Hexagonal Hf3Pd2Pb3 from first principles

This crystal was built from Hf3Pd2In3 (P-62m) by replacing In by Pb.

How was it computed?
r2SCAN: meta-GGA DFT (our DFT code), gave the structure
HSE06: hybrid DFT (our DFT code), relaxed for itself
PBEsol: plane-wave DFT (our DFT code), relaxed for itself
PET-MAD-S 1.6: machine-learned potential, relaxed for itself

Computing times, on virtual CPUs of a shared AMD EPYC server
Method | k-points | One run
r2SCAN (our DFT code) | 6×6×11 | 1.7 min on 1 CPU
r2SCAN (VASP) | 6×6×11 | not given
PBEsol (our DFT code) | 6×6×11 | 74 s on 1 CPU
TM (VASP) | 6×6×11 | not given
r2SCAN+SOC (our DFT code) | 6×6×11 | 2.1 min on 2 CPUs
HSE03 (our DFT code) | 5×5×9 | 2.1 min on 8 CPUs
HSE06 (our DFT code) | 5×5×9 | 2.5 min on 8 CPUs
PET-MAD-S 1.6 | n/a | under 1 s on 1 CPU
One run is the wall time to compute the 8-atom cell from scratch, at fixed geometry with those k-points, plus any analysis of its bands, orbitals and charges, which differs between methods.

HSE06 tends to make a metal's bands too wide and its moments too large, so a GGA is often nearer to measurement. The density of states is a broadened average over interpolated bands, and can be 20% or more from the value at the Fermi level itself.

Where are the atoms?
The crystal is hexagonal (P-62m). Its primitive cell in POSCAR format:
Hf3Pd2Pb3
1.0
7.8086 0 0
-3.9043 6.7624 0
0 0 3.2125
Pd Pb Hf
2 3 3
Direct
0.3333 0.6667 0.5
0.6667 0.3333 0.5
0.7416 0 0.5
0.2584 0.2584 0.5
0 0.7416 0.5
0.3868 0 0
0.6132 0.6132 0
0 0.3868 0

What does the calculation predict?
Property | Method and value
Formation energy (eV/atom) | r2SCAN gives −0.296, HSE06 gives −0.350, PBEsol gives −0.297, PET-MAD-S 1.6 gives −0.301
Volume per atom (Å³) | r2SCAN gives 21.20, HSE06 gives 21.19, PBEsol gives 20.73, PET-MAD-S 1.6 gives 21.31
Bulk modulus (GPa) | PET-MAD-S 1.6 gives 104
Density of states at E_F (states/eV per atom) | r2SCAN gives 0.56, HSE06 gives 0.45, PBEsol gives 0.60

It has no band gap in r2SCAN. It has none in HSE03 or HSE06 either.

What is known of its stability?
At 0 K, PET-MAD-S 1.6 finds it unstable, with imaginary vibration in a supercell of 32 atoms (down to 54i cm⁻¹).